Relaxed structures: AgCu5Zn4

In AgCu5Zn4, one Ag atom in 4 was replaced by Li, Mg or Au. All runs used one cell of 40 atoms, in which the atoms and the lattice relaxed.

AgCu5Zn4 (P4/mmm), relaxed in r2SCAN (our DFT code) (doubtful: the k-mesh, or the interpolation on it, may be too coarse):
{"group": "P4/mmm", "cell": {"a": 2.853, "c": 15.752}, "sites": [["Ag", "1d", 0.5, 0.5, 0.5], ["Cu", "1a", 0, 0, 0], ["Cu", "2g", 0, 0, 0.1936], ["Cu", "2g", 0, 0, 0.3853], ["Zn", "2h", 0.5, 0.5, 0.0967], ["Zn", "2h", 0.5, 0.5, 0.2904]]}

AgCu5Zn4 (P4/mmm), relaxed in PBEsol (our DFT code) (doubtful: the k-mesh, or the interpolation on it, may be too coarse):
{"group": "P4/mmm", "cell": {"a": 2.824, "c": 15.842}, "sites": [["Ag", "1d", 0.5, 0.5, 0.5], ["Cu", "1a", 0, 0, 0], ["Cu", "2g", 0, 0, 0.1948], ["Cu", "2g", 0, 0, 0.3867], ["Zn", "2h", 0.5, 0.5, 0.0974], ["Zn", "2h", 0.5, 0.5, 0.2916]]}

AgCu5Zn4 (P4/mmm), relaxed in vdW-DF2 (VASP) (doubtful: the k-mesh, or the interpolation on it, may be too coarse):
{"group": "P4/mmm", "cell": {"a": 2.947, "c": 17.229}, "sites": [["Ag", "1d", 0.5, 0.5, 0.5], ["Cu", "1a", 0, 0, 0], ["Cu", "2g", 0, 0, 0.1941], ["Cu", "2g", 0, 0, 0.3865], ["Zn", "2h", 0.5, 0.5, 0.0972], ["Zn", "2h", 0.5, 0.5, 0.2912]]}

AgCu5Zn4 (P4/mmm), relaxed in r2SCAN+D3(BJ)-ATM (our DFT code) (doubtful: the k-mesh, or the interpolation on it, may be too coarse):
{"group": "P4/mmm", "cell": {"a": 2.843, "c": 15.689}, "sites": [["Ag", "1d", 0.5, 0.5, 0.5], ["Cu", "1a", 0, 0, 0], ["Cu", "2g", 0, 0, 0.1935], ["Cu", "2g", 0, 0, 0.3852], ["Zn", "2h", 0.5, 0.5, 0.0966], ["Zn", "2h", 0.5, 0.5, 0.2902]]}

AgCu5Zn4 (P4/mmm), relaxed in HSE06 (our DFT code) (doubtful: the k-mesh, or the interpolation on it, may be too coarse):
{"group": "P4/mmm", "cell": {"a": 2.901, "c": 15.913}, "sites": [["Ag", "1d", 0.5, 0.5, 0.5], ["Cu", "1a", 0, 0, 0], ["Cu", "2g", 0, 0, 0.194], ["Cu", "2g", 0, 0, 0.3866], ["Zn", "2h", 0.5, 0.5, 0.0967], ["Zn", "2h", 0.5, 0.5, 0.291]]}

Li substituting for Ag in AgCu5Zn4 (P4/mmm), 1 in 4, relaxed in r2SCAN (our DFT code) (doubtful: the k-mesh, or the interpolation on it, may be too coarse):
{"group": "I4/mmm", "cell": {"a": 5.466, "c": 34.16}, "sites": [["Ag", "2a", 0, 0, 0], ["Ag", "4c", 0, 0.5, 0], ["Cu", "8f", 0.25, 0.25, 0.25], ["Cu", "16m", 0.2487, 0.2487, 0.3476], ["Cu", "16m", 0.2494, 0.2494, 0.4444], ["Li", "2b", 0, 0, 0.5], ["Zn", "4e", 0, 0, 0.1043], ["Zn", "4e", 0, 0, 0.2009], ["Zn", "4e", 0, 0, 0.2987], ["Zn", "4e", 0, 0, 0.397], ["Zn", "8g", 0, 0.5, 0.1037], ["Zn", "8g", 0, 0.5, 0.2012]]}

Li substituting for Ag in AgCu5Zn4 (P4/mmm), 1 in 4, relaxed in PBEsol (our DFT code) (doubtful: the k-mesh, or the interpolation on it, may be too coarse):
{"group": "I4/mmm", "cell": {"a": 5.411, "c": 34.368}, "sites": [["Ag", "2a", 0, 0, 0], ["Ag", "4c", 0, 0.5, 0], ["Cu", "8f", 0.25, 0.25, 0.25], ["Cu", "16m", 0.249, 0.249, 0.3478], ["Cu", "16m", 0.2492, 0.2492, 0.445], ["Li", "2b", 0, 0, 0.5], ["Zn", "4e", 0, 0, 0.1038], ["Zn", "4e", 0, 0, 0.2009], ["Zn", "4e", 0, 0, 0.2987], ["Zn", "4e", 0, 0, 0.3972], ["Zn", "8g", 0, 0.5, 0.1033], ["Zn", "8g", 0, 0.5, 0.2011]]}

Li substituting for Ag in AgCu5Zn4 (P4/mmm), 1 in 4, relaxed in vdW-DF2 (VASP) (doubtful: the k-mesh, or the interpolation on it, may be too coarse):
{"group": "I4/mmm", "cell": {"a": 5.736, "c": 36.066}, "sites": [["Ag", "2a", 0, 0, 0], ["Ag", "4c", 0, 0.5, 0], ["Cu", "8f", 0.25, 0.25, 0.25], ["Cu", "16m", 0.2473, 0.2473, 0.4449], ["Cu", "16m", 0.2487, 0.2487, 0.3478], ["Li", "2b", 0, 0, 0.5], ["Zn", "4e", 0, 0, 0.1037], ["Zn", "4e", 0, 0, 0.2007], ["Zn", "4e", 0, 0, 0.2988], ["Zn", "4e", 0, 0, 0.3973], ["Zn", "8g", 0, 0.5, 0.1034], ["Zn", "8g", 0, 0.5, 0.2011]]}

Li substituting for Ag in AgCu5Zn4 (P4/mmm), 1 in 4, relaxed in r2SCAN+D3(BJ)-ATM (our DFT code) (doubtful: the k-mesh, or the interpolation on it, may be too coarse):
{"group": "I4/mmm", "cell": {"a": 5.452, "c": 33.929}, "sites": [["Ag", "2a", 0, 0, 0], ["Ag", "4c", 0, 0.5, 0], ["Cu", "8f", 0.25, 0.25, 0.25], ["Cu", "16m", 0.2489, 0.2489, 0.3475], ["Cu", "16m", 0.2489, 0.2489, 0.4444], ["Li", "2b", 0, 0, 0.5], ["Zn", "4e", 0, 0, 0.1043], ["Zn", "4e", 0, 0, 0.2009], ["Zn", "4e", 0, 0, 0.2987], ["Zn", "4e", 0, 0, 0.3968], ["Zn", "8g", 0, 0.5, 0.1038], ["Zn", "8g", 0, 0.5, 0.2012]]}

Li substituting for Ag in AgCu5Zn4 (P4/mmm), 1 in 4, relaxed in HSE06 (our DFT code) (doubtful: it relaxed to a cell whose proportions differ from the given one's by over 8%):
{"group": "I4/mmm", "cell": {"a": 5.781, "c": 31.884}, "sites": [["Ag", "2a", 0, 0, 0], ["Ag", "4c", 0, 0.5, 0], ["Cu", "8f", 0.25, 0.25, 0.25], ["Cu", "16m", 0.2489, 0.2489, 0.3473], ["Cu", "16m", 0.2492, 0.2492, 0.444], ["Li", "2b", 0, 0, 0.5], ["Zn", "4e", 0, 0, 0.1048], ["Zn", "4e", 0, 0, 0.2013], ["Zn", "4e", 0, 0, 0.2984], ["Zn", "4e", 0, 0, 0.3966], ["Zn", "8g", 0, 0.5, 0.1038], ["Zn", "8g", 0, 0.5, 0.2014]]}

Mg substituting for Ag in AgCu5Zn4 (P4/mmm), 1 in 4, relaxed in r2SCAN (our DFT code) (doubtful: the k-mesh, or the interpolation on it, may be too coarse):
{"group": "I4/mmm", "cell": {"a": 5.733, "c": 31.26}, "sites": [["Ag", "2a", 0, 0, 0], ["Ag", "4c", 0, 0.5, 0], ["Cu", "8f", 0.25, 0.25, 0.25], ["Cu", "16m", 0.2466, 0.2466, 0.0575], ["Cu", "16m", 0.2471, 0.2471, 0.3469], ["Mg", "2b", 0, 0, 0.5], ["Zn", "4e", 0, 0, 0.1064], ["Zn", "4e", 0, 0, 0.2012], ["Zn", "4e", 0, 0, 0.2978], ["Zn", "4e", 0, 0, 0.3968], ["Zn", "8g", 0, 0.5, 0.1045], ["Zn", "8g", 0, 0.5, 0.2016]]}

Mg substituting for Ag in AgCu5Zn4 (P4/mmm), 1 in 4, relaxed in PBEsol (our DFT code) (doubtful: the k-mesh, or the interpolation on it, may be too coarse):
{"group": "I4/mmm", "cell": {"a": 5.651, "c": 31.76}, "sites": [["Ag", "2a", 0, 0, 0], ["Ag", "4c", 0, 0.5, 0], ["Cu", "8f", 0.25, 0.25, 0.25], ["Cu", "16m", 0.2456, 0.2456, 0.0571], ["Cu", "16m", 0.2464, 0.2464, 0.3469], ["Mg", "2b", 0, 0, 0.5], ["Zn", "4e", 0, 0, 0.1067], ["Zn", "4e", 0, 0, 0.201], ["Zn", "4e", 0, 0, 0.2978], ["Zn", "4e", 0, 0, 0.397], ["Zn", "8g", 0, 0.5, 0.1046], ["Zn", "8g", 0, 0.5, 0.2015]]}

Mg substituting for Ag in AgCu5Zn4 (P4/mmm), 1 in 4, relaxed in vdW-DF2 (VASP) (doubtful: it relaxed to a cell whose proportions differ from the given one's by over 8%):
{"group": "I4/mmm", "cell": {"a": 5.78, "c": 35.767}, "sites": [["Ag", "2a", 0, 0, 0], ["Ag", "4c", 0, 0.5, 0], ["Cu", "8f", 0.25, 0.25, 0.25], ["Cu", "16m", 0.2476, 0.2476, 0.4441], ["Cu", "16m", 0.2495, 0.2495, 0.3476], ["Mg", "2b", 0, 0, 0.5], ["Zn", "4e", 0, 0, 0.1038], ["Zn", "4e", 0, 0, 0.2008], ["Zn", "4e", 0, 0, 0.2989], ["Zn", "4e", 0, 0, 0.3961], ["Zn", "8g", 0, 0.5, 0.1038], ["Zn", "8g", 0, 0.5, 0.201]]}

Mg substituting for Ag in AgCu5Zn4 (P4/mmm), 1 in 4, relaxed in r2SCAN+D3(BJ)-ATM (our DFT code) (doubtful: the k-mesh, or the interpolation on it, may be too coarse):
{"group": "I4/mmm", "cell": {"a": 5.709, "c": 31.144}, "sites": [["Ag", "2a", 0, 0, 0], ["Ag", "4c", 0, 0.5, 0], ["Cu", "8f", 0.25, 0.25, 0.25], ["Cu", "16m", 0.2471, 0.2471, 0.0575], ["Cu", "16m", 0.2474, 0.2474, 0.3468], ["Mg", "2b", 0, 0, 0.5], ["Zn", "4e", 0, 0, 0.1063], ["Zn", "4e", 0, 0, 0.2013], ["Zn", "4e", 0, 0, 0.2979], ["Zn", "4e", 0, 0, 0.3966], ["Zn", "8g", 0, 0.5, 0.1046], ["Zn", "8g", 0, 0.5, 0.2016]]}

Au substituting for Ag in AgCu5Zn4 (P4/mmm), 1 in 4, relaxed in r2SCAN (our DFT code) (doubtful: two programs disagree under PBEsol):
{"group": "I4/mmm", "cell": {"a": 5.718, "c": 31.399}, "sites": [["Ag", "2a", 0, 0, 0], ["Ag", "4c", 0, 0.5, 0], ["Au", "2b", 0, 0, 0.5], ["Cu", "8f", 0.25, 0.25, 0.25], ["Cu", "16m", 0.2472, 0.2472, 0.4428], ["Cu", "16m", 0.2478, 0.2478, 0.1531], ["Zn", "4e", 0, 0, 0.1035], ["Zn", "4e", 0, 0, 0.202], ["Zn", "4e", 0, 0, 0.2987], ["Zn", "4e", 0, 0, 0.394], ["Zn", "8g", 0, 0.5, 0.1048], ["Zn", "8g", 0, 0.5, 0.2017]]}

Au substituting for Ag in AgCu5Zn4 (P4/mmm), 1 in 4, relaxed in PBEsol (our DFT code) (doubtful: two programs disagree under PBEsol):
{"group": "I4/mmm", "cell": {"a": 5.654, "c": 31.683}, "sites": [["Ag", "2a", 0, 0, 0], ["Ag", "4c", 0, 0.5, 0], ["Au", "2b", 0, 0, 0.5], ["Cu", "8f", 0.25, 0.25, 0.25], ["Cu", "16m", 0.2478, 0.2478, 0.4433], ["Cu", "16m", 0.248, 0.248, 0.153], ["Zn", "4e", 0, 0, 0.1035], ["Zn", "4e", 0, 0, 0.2018], ["Zn", "4e", 0, 0, 0.2988], ["Zn", "4e", 0, 0, 0.3944], ["Zn", "8g", 0, 0.5, 0.1046], ["Zn", "8g", 0, 0.5, 0.2015]]}

Au substituting for Ag in AgCu5Zn4 (P4/mmm), 1 in 4, relaxed in vdW-DF2 (VASP) (doubtful: the k-mesh, or the interpolation on it, may be too coarse):
{"group": "I4/mmm", "cell": {"a": 5.908, "c": 34.308}, "sites": [["Ag", "2a", 0, 0, 0], ["Ag", "4c", 0, 0.5, 0], ["Au", "2b", 0, 0, 0.5], ["Cu", "8f", 0.25, 0.25, 0.25], ["Cu", "16m", 0.2463, 0.2463, 0.153], ["Cu", "16m", 0.2466, 0.2466, 0.4432], ["Zn", "4e", 0, 0, 0.1029], ["Zn", "4e", 0, 0, 0.2021], ["Zn", "4e", 0, 0, 0.2992], ["Zn", "4e", 0, 0, 0.3938], ["Zn", "8g", 0, 0.5, 0.1045], ["Zn", "8g", 0, 0.5, 0.2014]]}

Au substituting for Ag in AgCu5Zn4 (P4/mmm), 1 in 4, relaxed in r2SCAN+D3(BJ)-ATM (our DFT code) (doubtful: the k-mesh, or the interpolation on it, may be too coarse):
{"group": "I4/mmm", "cell": {"a": 5.696, "c": 31.289}, "sites": [["Ag", "2a", 0, 0, 0], ["Ag", "4c", 0, 0.5, 0], ["Au", "2b", 0, 0, 0.5], ["Cu", "8f", 0.25, 0.25, 0.25], ["Cu", "16m", 0.2476, 0.2476, 0.4427], ["Cu", "16m", 0.2481, 0.2481, 0.1532], ["Zn", "4e", 0, 0, 0.1037], ["Zn", "4e", 0, 0, 0.202], ["Zn", "4e", 0, 0, 0.2986], ["Zn", "4e", 0, 0, 0.394], ["Zn", "8g", 0, 0.5, 0.1049], ["Zn", "8g", 0, 0.5, 0.2017]]}

Au substituting for Ag in AgCu5Zn4 (P4/mmm), 1 in 4, relaxed in HSE06 (our DFT code) (doubtful: the k-mesh, or the interpolation on it, may be too coarse):
{"group": "I4/mmm", "cell": {"a": 5.809, "c": 31.73}, "sites": [["Ag", "2a", 0, 0, 0], ["Ag", "4c", 0, 0.5, 0], ["Au", "2b", 0, 0, 0.5], ["Cu", "8f", 0.25, 0.25, 0.25], ["Cu", "16m", 0.2466, 0.2466, 0.4435], ["Cu", "16m", 0.2475, 0.2475, 0.1528], ["Zn", "4e", 0, 0, 0.1028], ["Zn", "4e", 0, 0, 0.202], ["Zn", "4e", 0, 0, 0.2988], ["Zn", "4e", 0, 0, 0.3944], ["Zn", "8g", 0, 0.5, 0.1044], ["Zn", "8g", 0, 0.5, 0.2016]]}
